Relaxed structures: Pb2ZrSnO6

A uniaxial stress strained Pb2ZrSnO6 along [0001]. Positive strain is tensile. The atoms and the rest of the lattice relaxed, so that the only stress is the imposed one.

Pb2ZrSnO6 (R3m), -0.75% uniaxial strain along [0001], relaxed in PBE (VASP):
{"group": "R3m", "cell": {"a": 5.898, "c": 14.56}, "sites": [["O", "9b", 0.0143, 0.5072, 0.754], ["O", "9b", 0.0151, 0.5075, 0.2526], ["Pb", "3a", 0, 0, 0.2147], ["Pb", "3a", 0, 0, 0.7172], ["Sn", "3a", 0, 0, 0.4914], ["Zr", "3a", 0, 0, 0.9891]]}

Pb2ZrSnO6 (R3m), -1.5% uniaxial strain along [0001], relaxed in PBE (VASP):
{"group": "R3m", "cell": {"a": 5.909, "c": 14.45}, "sites": [["O", "9b", 0.1739, 0.3478, 0.5795], ["O", "9b", 0.1743, 0.3486, 0.0809], ["Pb", "3a", 0, 0, 0.2822], ["Pb", "3a", 0, 0, 0.7844], ["Sn", "3a", 0, 0, 0.5089], ["Zr", "3a", 0, 0, 0.0111]]}

Pb2ZrSnO6 (R3m), -2.25% uniaxial strain along [0001], relaxed in PBE (VASP):
{"group": "R3m", "cell": {"a": 5.919, "c": 14.34}, "sites": [["O", "9b", 0.174, 0.3479, 0.5797], ["O", "9b", 0.1744, 0.3488, 0.0811], ["Pb", "3a", 0, 0, 0.2815], ["Pb", "3a", 0, 0, 0.7834], ["Sn", "3a", 0, 0, 0.5092], ["Zr", "3a", 0, 0, 0.0113]]}

Pb2ZrSnO6 (R3m), -2.25% uniaxial strain along [0001], other dimensions held, relaxed in PBE (VASP):
{"group": "R3m", "cell": {"a": 5.888, "c": 14.34}, "sites": [["O", "9b", 0.1738, 0.3477, 0.5799], ["O", "9b", 0.1744, 0.3487, 0.0814], ["Pb", "3a", 0, 0, 0.2808], ["Pb", "3a", 0, 0, 0.7829], ["Sn", "3a", 0, 0, 0.5091], ["Zr", "3a", 0, 0, 0.0112]]}
